Crystal record: ZnBi2Se4 (R-3m)

The starting structure is that of MnBi2Te4 (R-3m), with Mn replaced by Zn and Te replaced by Se.

Method
Structure relaxed by PBE+D3(BJ) in the program Quantum ESPRESSO. Also run on that structure: LDA+U (VASP; U = 7.5 eV on Zn d). Relaxed separately: the machine-learned potential PET-OMAD-S+D3(BJ).

Computing times, on virtual CPUs of a shared server
Method | k-points | One run
PBE+D3(BJ) (Quantum ESPRESSO) | 7×7×7 | 2.3 min on 8 CPUs
LDA+U (VASP) | 7×7×7 | not given
PET-OMAD-S+D3(BJ) | n/a | under 1 s on 1 CPU
One run is the wall time to compute the 7-atom cell from scratch, at fixed geometry with those k-points, plus any analysis of its bands, orbitals and charges, which differs between methods.

Spin-orbit coupling is left out of the properties listed below, though the crystal holds Bi.

Structure
The crystal is trigonal (R-3m). Its primitive cell in JSON:
{"lattice_angstrom": [[2.0195, 3.4978, 0.0], [-2.0195, 3.4978, 0.0], [0.0, -2.3319, 12.4786]], "species": ["Zn", "Se", "Se", "Se", "Se", "Bi", "Bi"], "fractional": [[0.0, 0.0, 0.0], [0.8672, 0.8672, 0.6016], [0.1328, 0.1328, 0.3984], [0.703, 0.703, 0.1091], [0.297, 0.297, 0.8909], [0.5769, 0.5769, 0.7307], [0.4231, 0.4231, 0.2693]]}

Zn has 6 Se at 2.70 Å; Bi has 6 Se at 2.83 to 3.07 Å.

Properties
Property | PBE+D3(BJ) | LDA+U | PET-OMAD-S+D3(BJ)
Band gap (eV) | 0.21 | 0.09 | n/a
Formation energy (eV/atom) | −0.401 | n/a | −0.391
Volume per atom (Å³) | 25.18 | n/a | 23.76
Bulk modulus (GPa) | n/a | n/a | 53

The PBE+D3(BJ) gap is so narrow that the bands may be crossed or inverted.

Stability
At 0 K, PET-OMAD-S+D3(BJ) finds no imaginary vibration in a supercell of 28 atoms.